Y5Ir4Ni (P4/mmm)

The starting structure is a calculated one from the Alexandria database (agm006113572).

Method
r2SCAN: meta-GGA DFT (our DFT code), gave the structure
HSE06: hybrid DFT (our DFT code), at the r2SCAN geometry
PBEsol: plane-wave DFT (our DFT code), relaxed for itself
SevenNet-0: machine-learned potential, relaxed for itself

Computing times, on virtual CPUs of a shared AMD EPYC server
Method | k-points | One run
r2SCAN (our DFT code) | 10×10×2 | 75 s on 1 CPU
r2SCAN (VASP) | 10×10×2 | not given
PBEsol (our DFT code) | 10×10×2 | 49 s on 1 CPU
r2SCAN (our DFT code, second run) | 10×10×2 | 2.2 min on 2 CPUs
HSE06 (our DFT code) | 10×10×2 | 42 s on 8 CPUs
SevenNet-0 | n/a | under 1 s on 1 CPU
One run is the wall time to compute the 10-atom cell from scratch, at fixed geometry with those k-points, plus any analysis of its bands, orbitals and charges, which differs between methods.

The properties listed below are for a state with no moment on Ni. HSE06 tends to make a metal's bands too wide and its moments too large, so a GGA is often nearer to measurement. The density of states is a broadened average over interpolated bands, and can be 20% or more from the value at the Fermi level itself.

Structure
{"space_group": "P4/mmm (No. 123)", "abc_angstrom": [3.359, 3.359, 17.54], "angles": [90, 90, 90], "sites": [["Ni", "1d", 0.5, 0.5, 0.5], ["Y", "1a", 0, 0, 0], ["Y", "2g", 0, 0, 0.2009], ["Y", "2g", 0, 0, 0.4009], ["Ir", "2h", 0.5, 0.5, 0.1007], ["Ir", "2h", 0.5, 0.5, 0.3029]]}

Properties
Property | r2SCAN | HSE06 | PBEsol | SevenNet-0
Formation energy (eV/atom) | −0.769 | n/a | −0.668 | −0.717
Volume per atom (Å³) | 19.79 | n/a | 19.25 | 20.22
Bulk modulus (GPa) | n/a | n/a | 129 | 113
Density of states at E_F (states/eV per atom) | 0.50 | 0.30 | 0.54 | n/a
Highest phonon at Γ (cm⁻¹) | n/a | n/a | 218 | 199

It has no band gap in r2SCAN. It has none in HSE06 either.

Stability
At 0 K, PBEsol finds no imaginary vibration at the zone centre.